Crystal record: Sc2SbTe (P4/mmm)

This crystal was built from In2SbTe (P4/mmm) by replacing In by Sc.

Method
We optimised the atoms and lattice with plane-wave r2SCAN in our DFT code, keeping the symmetry. For comparison we relaxed it with the hybrid HSE06 (our DFT code).

Computing times, on virtual CPUs of a shared Intel Xeon server
Method | k-points | One run
r2SCAN (our DFT code) | 9×9×7 | 44 s on 1 CPU
rSCAN (GPAW) | 9×9×7 | not given
HSE06 (our DFT code) | 7×7×6 | 2 min on 2 CPUs
One run is the wall time to compute the 4-atom cell from scratch, at fixed geometry with those k-points, plus any analysis of its bands, orbitals and charges, which differs between methods.

The plasma energy is the unscreened one, from the bands' slopes on the Fermi surface, which was sampled on a fine grid of its own, and not on the k-mesh. It is not the plasmon's energy, which is shifted by transitions between bands. Among metals that have been measured, Drude fits to optical data mostly come within 10% of such values for simple and noble metals. They are up to about 40% lower for transition metals and their compounds, and lower still for strongly correlated ones. The mean over directions is a root mean square. The resistivity is only the part that phonons cause in a perfect, ordered crystal, by the Boltzmann equation with harmonic phonons and no thermal expansion. In tests, half of 74 compounds measured 1.1 to 2 times r2SCAN's value, or 1.2 to 2.1 times PBEsol's, in part from their defects. A quarter measured more, carbides often several times as much, and a few about a third less than was computed. The mean over directions is the inverse of the mean conductivity, and is near a polycrystal's value. HSE06 tends to make a metal's bands too wide and its moments too large, so a GGA is often nearer to measurement.

Structure
The crystal is tetragonal, P4/mmm (No. 123), with a = 4.159 Å, c = 5.875 Å. Its sites are Sc 1a (0, 0, 0), 1d (1/2, 1/2, 1/2); Sb 1b (0, 0, 1/2); Te 1c (1/2, 1/2, 0).

Stability
At 0 K, r2SCAN finds no imaginary vibration in a supercell of 72 atoms.

Properties
Formation energy (eV/atom): r2SCAN gives −1.246, HSE06 gives −1.227
Volume per atom (Å³): r2SCAN gives 25.41, HSE06 gives 25.08
Resistivity from phonons at 300 K (mean over directions), in μΩ cm: r2SCAN gives 26.7
Drude plasma energy (mean over directions), in eV: r2SCAN gives 4.09

It has no band gap in r2SCAN, and the states at the Fermi level are mainly Sc d. It has none in HSE06 either.